Relaxed structures: AuGaSe2

In AuGaSe2, one Se atom in 16 was replaced by P, As or I. All runs used one cell of 32 atoms, in which the atoms and the lattice relaxed.

AuGaSe2 (P42/m), relaxed in r2SCAN+D4 (doubtful: it relaxed to a cell whose proportions differ from the given one's by over 8%):
{"group": "P4_2/m", "cell": {"a": 6.021, "c": 6.386}, "sites": [["Au", "2c", 0, 0.5, 0], ["Ga", "2e", 0, 0, 0.25], ["Se", "4j", 0.1832, 0.7518, 0.5]]}

AuGaSe2 (P42/m), relaxed in HISS:
{"group": "P4_2/m", "cell": {"a": 6.524, "c": 6.351}, "sites": [["Au", "2c", 0, 0.5, 0], ["Ga", "2e", 0, 0, 0.25], ["Se", "4j", 0.1917, 0.7944, 0.5]]}

P substituting for Se in AuGaSe2 (P42/m), 1 in 16, spin-polarized, relaxed in HSE06:
32
Lattice="-6.4107 6.5294 6.4351 6.5936 6.7125 6.4351 6.5936 6.7125 -6.4351" pbc="T T T"
Ga 6.586 6.762 -4.82
Au 3.358 6.675 -3.206
Se 5.337 8.081 -3.179
Au 0.084 3.344 0
Se 5.259 5.434 0
P 1.081 7.961 0
Au 6.686 9.976 0
Se 5.368 12.007 0
Se 11.804 12.263 0
Ga 6.701 13.3 1.588
Ga 0.126 6.62 1.67
Se 1.392 5.255 3.245
Au 3.358 6.675 3.206
Se 5.337 8.081 3.179
Se 1.424 11.888 3.189
Se 7.986 11.967 3.19
Au 3.428 13.253 3.184
Se 5.408 14.644 3.153
Au -3.166 6.54 3.251
Se -1.185 7.932 3.282
Ga 0.108 6.588 4.847
Ga 6.586 6.762 4.82
Ga 0.197 13.225 4.828
Ga 6.72 13.332 4.765
Se -5.051 7.814 6.435
Se 1.454 7.871 6.435
Au 0.148 9.915 6.435
Se 5.378 12.094 6.435
Se 1.573 14.458 6.435
Au 6.722 16.725 6.435
Ga 0.197 13.225 8.042
Se 1.424 11.888 9.682

P substituting for Se in AuGaSe2 (P42/m), 1 in 16, spin-polarized, relaxed in PBEsol (doubtful: it relaxed to a cell whose proportions differ from the given one's by over 8%):
32
Lattice="-5.896 6.0324 6.4339 5.9885 6.1269 6.4339 5.9885 6.1269 -6.4339" pbc="T T T"
Ga 6.001 6.147 -4.816
Se 4.885 7.633 -3.21
Ga 5.97 6.125 -1.606
Au 0.102 3.063 0
Se 4.451 5.055 0
P 1.282 7.229 0
Au 6.017 9.127 0
Au 0.124 9.168 0
Se 4.543 11.04 0
Se 10.501 11.199 0
Ga 5.97 6.125 1.606
Ga 6.018 12.189 1.581
Ga 0.146 6.082 1.69
Se 7.153 10.674 3.138
Au 3.017 6.098 3.232
Se 4.885 7.633 3.21
Se 1.17 10.658 3.225
Au 3.067 12.154 3.241
Au 9.005 12.225 3.202
Se 4.932 13.681 3.176
Se 1.164 4.547 3.296
Se -1.056 7.554 3.258
Ga 6.135 12.209 4.744
Ga 6.001 6.147 4.816
Ga 0.029 6.062 4.853
Se -4.385 7.138 6.434
Se 1.483 7.239 6.434
Au -0.004 9.146 6.434
Se 4.665 11.119 6.434
Se 1.583 13.238 6.434
Se 1.17 10.658 9.642
Au 3.067 12.154 9.626

P substituting for Se in AuGaSe2 (P42/m), 1 in 16, spin-polarized, relaxed in r2SCAN:
32
Lattice="-6.0823 6.193 6.4484 6.1869 6.2989 6.4484 6.1869 6.2989 -6.4484" pbc="T T T"
Ga 6.198 6.326 -4.829
Se 5.045 7.771 -3.216
Ga 6.176 6.299 -1.61
Au 0.102 3.141 0
Se 4.702 5.176 0
P 1.217 7.442 0
Au 0.125 9.417 0
Au 6.224 9.388 0
Se 4.791 11.344 0
Se 10.93 11.509 0
Ga 6.176 6.299 1.61
Ga 6.23 12.528 1.588
Ga 0.128 6.236 1.682
Au 3.129 6.278 3.24
Se 5.045 7.771 3.216
Se 1.224 11.031 3.227
Se 7.416 11.066 3.158
Au 3.168 12.483 3.235
Au 9.316 12.577 3.209
Se 5.082 13.967 3.186
Se 1.229 4.767 3.29
Se -1.105 7.668 3.262
Ga 6.198 6.326 4.829
Ga 6.315 12.535 4.766
Ga 0.043 6.229 4.86
Se -4.603 7.341 6.448
Se 1.465 7.434 6.448
Au 0.024 9.388 6.448
Se 4.879 11.399 6.448
Se 1.564 13.616 6.448
Se 1.224 11.031 9.669
Au 3.168 12.483 9.662

P substituting for Se in AuGaSe2 (P42/m), 1 in 16, spin-polarized, relaxed in r2SCAN+D4 (doubtful: it relaxed to a cell whose proportions differ from the given one's by over 8%):
32
Lattice="-5.8915 6.0096 6.4346 5.9815 6.1013 6.4346 5.9815 6.1013 -6.4346" pbc="T T T"
Se 4.896 7.621 -3.224
Ga 5.955 6.11 -1.607
Au 0.101 3.047 0
Se 4.421 5.067 0
P 1.299 7.17 0
Au 0.173 9.126 0
Au 6.005 9.094 0
Se 4.525 11.011 0
Se 10.503 11.144 0
Ga 5.955 6.11 1.607
Ga 0.113 12.131 1.616
Ga 6.003 12.146 1.585
Ga 0.14 6.035 1.681
Se 7.143 10.625 3.133
Au 3.019 6.083 3.247
Se -1.05 7.525 3.24
Se 4.896 7.621 3.224
Se 1.147 10.604 3.234
Au 9 12.184 3.187
Se 4.931 13.626 3.195
Se 1.162 4.524 3.302
Au 3.057 12.097 3.25
Ga 0.022 6.044 4.85
Ga 6.122 12.136 4.754
Se -4.364 7.102 6.435
Se 1.472 7.215 6.435
Au -0.031 9.12 6.435
Se 4.632 11.071 6.435
Se 1.581 13.177 6.435
Se 1.147 10.604 9.635
Au 3.057 12.097 9.619
Ga 0.113 12.131 11.254

P substituting for Se in AuGaSe2 (P42/m), 1 in 16, spin-polarized, relaxed in HISS:
32
Lattice="-6.4099 6.5326 6.3853 6.6046 6.7273 6.3853 6.6046 6.7273 -6.3853" pbc="T T T"
Ga 6.591 6.788 -4.783
Au 3.372 6.696 -3.167
Se 5.357 8.08 -3.141
Au 0.074 3.352 0
Se 5.302 5.441 0
P 1.04 7.994 0
Au 6.725 9.98 0
Se 5.427 12.016 0
Se 11.828 12.318 0
Ga 6.728 13.315 1.578
Ga 0.118 6.634 1.651
Se 5.357 8.08 3.141
Se 1.428 11.922 3.149
Au 3.437 13.264 3.144
Se 5.422 14.637 3.119
Se 1.403 5.294 3.2
Au -3.167 6.537 3.242
Au 3.372 6.696 3.167
Se 8.007 12.021 3.185
Se -1.183 7.91 3.267
Ga 6.723 13.361 4.734
Ga 0.124 6.588 4.808
Ga 6.591 6.788 4.783
Ga 0.219 13.235 4.79
Se -5.076 7.824 6.385
Se 1.448 7.867 6.385
Au 0.168 9.919 6.385
Se 5.399 12.122 6.385
Se 1.582 14.455 6.385
Au 6.722 16.781 6.385
Ga 0.219 13.235 7.981
Se 1.428 11.922 9.621

As substituting for Se in AuGaSe2 (P42/m), 1 in 16, spin-polarized, relaxed in HSE06:
32
Lattice="-6.4048 6.5483 6.4537 6.5673 6.71 6.4537 6.5673 6.71 -6.4537" pbc="T T T"
Ga 6.55 6.766 -4.835
Se 5.295 8.081 -3.193
Au 0.102 3.348 0
Se 5.219 5.435 0
As 1.234 7.974 0
Au 6.615 9.986 0
Au 0.154 10.088 0
Se 5.298 12.022 0
Se 11.74 12.273 0
Ga 6.647 13.304 1.583
Ga 0.155 6.599 1.703
Se 7.938 11.933 3.148
Au -3.169 6.557 3.244
Au 3.33 6.656 3.242
Se 5.295 8.081 3.193
Se 1.387 11.914 3.204
Au 3.399 13.267 3.209
Au 9.897 13.366 3.211
Se 5.388 14.646 3.176
Se 1.371 5.223 3.306
Se -1.179 7.936 3.277
Ga 6.55 6.766 4.835
Ga 0.157 13.25 4.842
Ga 6.722 13.309 4.75
Ga 0.08 6.594 4.87
Se -5.044 7.828 6.454
Se 1.419 7.889 6.454
Au 0.11 9.932 6.454
Se 5.387 12.105 6.454
Se 1.519 14.494 6.454
Ga 0.157 13.25 8.065
Se 1.387 11.914 9.703

As substituting for Se in AuGaSe2 (P42/m), 1 in 16, spin-polarized, relaxed in PBEsol (doubtful: it relaxed to a cell whose proportions differ from the given one's by over 8%):
32
Lattice="-5.896 6.0461 6.4526 5.9562 6.1075 6.4526 5.9562 6.1075 -6.4526" pbc="T T T"
Ga 5.953 6.122 -4.833
Se 4.837 7.608 -3.222
Ga 5.923 6.109 -1.61
Au 0.106 3.073 0
Se 4.415 5.027 0
As 1.447 7.231 0
Au 5.937 9.109 0
Au 0.148 9.216 0
Se 4.459 11.022 0
Se 10.422 11.157 0
Ga 5.923 6.109 1.61
Ga 5.947 12.161 1.577
Ga 0.17 6.079 1.728
Se 7.079 10.619 3.107
Se 4.837 7.608 3.222
Se 1.125 10.657 3.24
Au 8.931 12.173 3.192
Se 4.897 13.664 3.184
Se 1.123 4.512 3.346
Au 2.975 6.066 3.26
Se -1.059 7.557 3.268
Au 3.026 12.146 3.261
Ga 6.126 12.186 4.725
Ga 5.953 6.122 4.833
Ga -0.009 6.054 4.876
Se -4.402 7.149 6.453
Se 1.451 7.227 6.453
Au -0.033 9.135 6.453
Se 4.672 11.136 6.453
Se 1.522 13.247 6.453
Au 3.026 12.146 9.644
Se 1.125 10.657 9.666

As substituting for Se in AuGaSe2 (P42/m), 1 in 16, spin-polarized, relaxed in r2SCAN:
32
Lattice="-6.0947 6.2118 6.4692 6.1569 6.2748 6.4692 6.1569 6.2748 -6.4692" pbc="T T T"
Ga 6.153 6.303 -4.847
Se 5.001 7.743 -3.225
Ga 6.134 6.277 -1.615
Au 0.1 3.152 0
Se 4.671 5.143 0
As 1.359 7.444 0
Au 6.15 9.363 0
Au 0.122 9.466 0
Se 4.713 11.319 0
Se 10.852 11.471 0
Ga 6.134 6.277 1.615
Ga 6.163 12.494 1.583
Ga 0.138 6.227 1.72
Se 7.346 11.006 3.13
Se 5.001 7.743 3.225
Se 1.169 11.033 3.239
Au 9.249 12.517 3.2
Se 5.045 13.944 3.193
Se 1.189 4.731 3.339
Au 3.092 6.242 3.269
Se -1.112 7.669 3.276
Au 3.121 12.472 3.251
Ga 6.295 12.502 4.749
Ga 6.153 6.303 4.847
Ga 0.006 6.22 4.886
Se -4.63 7.362 6.469
Se 1.431 7.426 6.469
Au -0.011 9.379 6.469
Se 4.874 11.403 6.469
Se 1.496 13.623 6.469
Se 1.169 11.033 9.7
Au 3.121 12.472 9.687

As substituting for Se in AuGaSe2 (P42/m), 1 in 16, spin-polarized, relaxed in r2SCAN+D4 (doubtful: it relaxed to a cell whose proportions differ from the given one's by over 8%):
32
Lattice="-5.9114 6.0336 6.4503 5.9666 6.09 6.4503 5.9666 6.09 -6.4503" pbc="T T T"
Ga 5.969 6.111 -4.833
Se 4.863 7.6 -3.225
Ga 5.936 6.097 -1.611
Au 0.093 3.064 0
Se 4.422 5.029 0
As 1.428 7.195 0
Au 5.952 9.084 0
Au 0.157 9.194 0
Se 4.471 11.003 0
Se 10.446 11.135 0
Ga 5.936 6.097 1.611
Ga 5.961 12.131 1.579
Ga 0.145 6.044 1.717
Se 7.092 10.593 3.113
Se 4.863 7.6 3.225
Se 1.106 10.625 3.238
Au 8.958 12.146 3.186
Se 4.908 13.624 3.19
Se 1.125 4.503 3.337
Au 2.992 6.056 3.264
Se -1.059 7.534 3.26
Au 3.023 12.108 3.256
Ga 6.112 12.134 4.734
Ga 5.969 6.111 4.833
Ga -0.006 6.041 4.871
Se -4.406 7.134 6.45
Se 1.454 7.205 6.45
Au -0.04 9.116 6.45
Se 4.64 11.101 6.45
Se 1.528 13.204 6.45
Au 3.023 12.108 9.644
Se 1.106 10.625 9.662

As substituting for Se in AuGaSe2 (P42/m), 1 in 16, spin-polarized, relaxed in HISS:
32
Lattice="-6.4273 6.5603 6.4033 6.5673 6.6998 6.4033 6.5673 6.6998 -6.4033" pbc="T T T"
Ga 6.548 6.766 -4.798
Au 3.33 6.657 -3.209
Se 5.305 8.057 -3.158
Au 0.087 3.35 0
Se 5.247 5.42 0
As 1.18 7.988 0
Au 6.625 9.967 0
Au 0.129 10.113 0
Se 5.321 12.003 0
Se 11.749 12.272 0
Ga 6.643 13.288 1.573
Ga 0.13 6.601 1.683
Se 7.929 11.948 3.138
Se 5.376 14.61 3.146
Au -3.19 6.556 3.23
Au 3.33 6.657 3.209
Se 5.305 8.057 3.158
Se 1.356 11.93 3.168
Au 3.378 13.255 3.173
Se 1.361 5.249 3.266
Se -1.192 7.91 3.257
Ga 6.697 13.3 4.72
Ga 0.075 6.588 4.83
Ga 6.548 6.766 4.798
Ga 0.142 13.245 4.804
Se -5.088 7.846 6.403
Se 1.394 7.879 6.403
Au 0.101 9.927 6.403
Se 5.38 12.096 6.403
Se 1.489 14.482 6.403
Ga 0.142 13.245 8.002
Se 1.356 11.93 9.639

I substituting for Se in AuGaSe2 (P42/m), 1 in 16, spin-polarized, relaxed in HSE06:
32
Lattice="-6.5053 6.5757 6.4634 6.4633 6.5336 6.4634 6.4633 6.5336 -6.4634" pbc="T T T"
Ga 6.461 6.558 -4.84
Se 5.165 7.883 -3.24
Ga 6.422 6.549 -1.613
Se 5.085 5.277 0
Se 7.745 7.83 0
I 1.775 7.983 0
Au 6.374 9.832 0
Au 0.152 9.987 0
Se 11.593 11.81 0
Se 5.017 11.85 0
Ga 6.422 6.549 1.613
Ga 6.413 13.086 1.581
Ga -0.022 6.426 1.729
Se 7.676 11.61 3.062
Se 5.165 7.883 3.24
Se 1.189 11.777 3.249
Au 9.648 13.015 3.171
Se 5.212 14.469 3.192
Au 3.184 6.482 3.292
Se -1.251 7.936 3.271
Au 3.212 13.11 3.254
Se 1.213 5.077 3.402
Ga 6.441 12.96 4.734
Ga 6.461 6.558 4.84
Ga -0.05 6.553 4.882
Se -5.163 7.849 6.463
Se 1.303 7.834 6.463
Au -0.068 9.837 6.463
Au 6.448 9.815 6.463
Se 5.097 11.821 6.463
Se 1.189 11.777 9.678
Au 3.212 13.11 9.673

I substituting for Se in AuGaSe2 (P42/m), 1 in 16, spin-polarized, relaxed in PBEsol:
32
Lattice="-6.0121 6.0775 6.4217 5.9515 6.0169 6.4217 5.9515 6.0169 -6.4217" pbc="T T T"
Ga 5.941 6.043 -4.81
Se 4.797 7.493 -3.194
Ga 5.949 6.019 -1.602
Se 4.491 4.858 0
I 1.761 7.284 0
Au 5.917 9.06 0
Au 0.04 9.189 0
Se 10.409 10.921 0
Se 4.422 10.967 0
Ga 5.949 6.019 1.602
Ga 5.938 12.067 1.579
Ga -0.128 5.934 1.72
Se 7 10.467 3.102
Se 4.852 13.615 3.142
Au 2.924 5.967 3.217
Au -2.978 6.086 3.205
Se 4.797 7.493 3.194
Se 1.062 10.628 3.204
Au 8.875 11.984 3.204
Au 2.974 12.102 3.217
Se 1.048 4.45 3.32
Se -1.099 7.598 3.28
Ga 5.824 11.951 4.701
Ga 5.941 6.043 4.81
Ga -0.014 6.05 4.843
Se 1.494 7.161 6.422
Se -4.572 7.256 6.422
Au -0.019 9.047 6.422
Au 5.857 9.059 6.422
Se 4.362 10.952 6.422
Se 1.402 13.239 6.422
Se 1.062 10.628 9.64

I substituting for Se in AuGaSe2 (P42/m), 1 in 16, spin-polarized, relaxed in r2SCAN:
32
Lattice="-6.1915 6.25 6.4663 6.1205 6.1793 6.4663 6.1205 6.1793 -6.4663" pbc="T T T"
Ga 6.107 6.203 -4.843
Se 4.926 7.615 -3.224
Ga 6.101 6.18 -1.614
Se 4.685 4.988 0
I 1.811 7.567 0
Au 6.052 9.29 0
Au 0.069 9.468 0
Se 4.6 11.245 0
Se 10.787 11.208 0
Ga 6.101 6.18 1.614
Ga 6.079 12.387 1.584
Ga -0.082 6.12 1.732
Se 7.204 10.833 3.102
Au -3.092 6.247 3.228
Se 4.926 7.615 3.224
Se 1.07 10.997 3.233
Au 9.126 12.307 3.205
Au 3.028 12.427 3.238
Se 4.958 13.887 3.159
Au 3.006 6.128 3.262
Se -1.163 7.708 3.307
Se 1.083 4.653 3.364
Ga 6.039 12.299 4.734
Ga 6.107 6.203 4.843
Ga -0.042 6.208 4.883
Se -4.782 7.442 6.466
Se 1.423 7.367 6.466
Au -0.038 9.308 6.466
Au 6.064 9.306 6.466
Se 4.621 11.251 6.466
Se 1.332 13.607 6.466
Se 1.07 10.997 9.7

I substituting for Se in AuGaSe2 (P42/m), 1 in 16, spin-polarized, relaxed in r2SCAN+D4:
32
Lattice="-6.03 6.0842 6.443 5.9566 6.0111 6.443 5.9566 6.0111 -6.443" pbc="T T T"
Ga 5.941 6.026 -4.827
Se 4.804 7.472 -3.212
Ga 5.944 6.007 -1.609
Se 4.499 4.847 0
I 1.839 7.356 0
Au 5.886 9.042 0
Au 0.04 9.195 0
Se 10.413 10.91 0
Se 4.402 10.971 0
Ga 5.944 6.007 1.609
Ga 5.921 12.058 1.581
Ga -0.096 5.969 1.723
Se 6.973 10.462 3.105
Se 4.848 13.607 3.142
Au 2.919 5.944 3.24
Au -3.004 6.094 3.214
Se 4.804 7.472 3.212
Se 1.034 10.627 3.22
Au 8.876 11.955 3.203
Au 2.953 12.105 3.229
Se 1.016 4.451 3.338
Se -1.109 7.596 3.301
Ga 5.86 11.98 4.72
Ga 5.941 6.026 4.827
Ga -0.036 6.047 4.862
Se 1.483 7.137 6.443
Se -4.592 7.234 6.443
Au -0.009 9.048 6.443
Au 5.886 9.059 6.443
Se 4.408 10.976 6.443
Se 1.369 13.229 6.443
Se 1.034 10.627 9.666

I substituting for Se in AuGaSe2 (P42/m), 1 in 16, spin-polarized, relaxed in HISS:
32
Lattice="-6.4745 6.5442 6.4168 6.4592 6.5285 6.4168 6.4592 6.5285 -6.4168" pbc="T T T"
Ga 6.455 6.551 -4.806
Se 5.167 7.858 -3.217
Ga 6.419 6.544 -1.602
Se 5.096 5.281 0
Se 7.727 7.814 0
I 1.792 7.934 0
Au 6.375 9.821 0
Au 0.186 9.944 0
Se 5.037 11.843 0
Se 11.606 11.799 0
Ga 6.419 6.544 1.602
Ga 6.423 13.064 1.57
Ga -0.014 6.413 1.716
Se 7.67 11.604 3.047
Se -1.227 7.906 3.247
Se 5.167 7.858 3.217
Se 1.212 11.759 3.225
Au 9.644 12.996 3.153
Au 3.232 13.085 3.23
Se 5.233 14.434 3.17
Au 3.185 6.468 3.263
Se 1.211 5.076 3.37
Ga 6.445 12.941 4.701
Ga -0.037 6.536 4.847
Ga 6.455 6.551 4.806
Se -5.153 7.811 6.417
Se 1.309 7.798 6.417
Au -0.043 9.807 6.417
Au 6.44 9.807 6.417
Se 5.112 11.822 6.417
Se 1.212 11.759 9.609
Au 3.232 13.085 9.604
